Relaxed structures: Sr3CaSe4

Biaxial strain was applied to Sr3CaSe4 in the (001) plane. Positive strain is tensile. Indices refer to the conventional cell of the ordered crystal (Cmmm). On the cubic axes of the simpler crystal in which Ca and Sr aren't told apart, (001) is of the type {110}. The atoms and the rest of the lattice relaxed, so that the only stress is the imposed one.

Sr3CaSe4 (Cmmm), -0.8% biaxial strain in the (001) plane, relaxed in PBE (GPAW):
{"group": "Cmmm", "cell": {"a": 8.726, "b": 12.339, "c": 4.421}, "sites": [["Ca", "2a", 0, 0, 0], ["Se", "4h", 0.2416, 0, 0.5], ["Se", "4i", 0, 0.2454, 0], ["Sr", "2b", 0, 0.5, 0], ["Sr", "4f", 0.25, 0.25, 0.5]]}

Sr3CaSe4 (Cmmm), -1.6% biaxial strain in the (001) plane, relaxed in PBE (GPAW):
{"group": "Cmmm", "cell": {"a": 8.656, "b": 12.239, "c": 4.445}, "sites": [["Ca", "2a", 0, 0, 0], ["Se", "4h", 0.2417, 0, 0.5], ["Se", "4i", 0, 0.2452, 0], ["Sr", "2b", 0, 0.5, 0], ["Sr", "4f", 0.25, 0.25, 0.5]]}

Sr3CaSe4 (Cmmm), -2.4% biaxial strain in the (001) plane, relaxed in PBE (GPAW):
{"group": "Cmmm", "cell": {"a": 8.585, "b": 12.14, "c": 4.47}, "sites": [["Ca", "2a", 0, 0, 0], ["Se", "4h", 0.2418, 0, 0.5], ["Se", "4i", 0, 0.245, 0], ["Sr", "2b", 0, 0.5, 0], ["Sr", "4f", 0.25, 0.25, 0.5]]}

Sr3CaSe4 (Cmmm), -2.4% biaxial strain in the (001) plane, other dimensions held, relaxed in PBE (GPAW):
{"group": "Cmmm", "cell": {"a": 8.585, "b": 12.14, "c": 4.398}, "sites": [["Ca", "2a", 0, 0, 0], ["Se", "4h", 0.2415, 0, 0.5], ["Se", "4i", 0, 0.2452, 0], ["Sr", "2b", 0, 0.5, 0], ["Sr", "4f", 0.25, 0.25, 0.5]]}
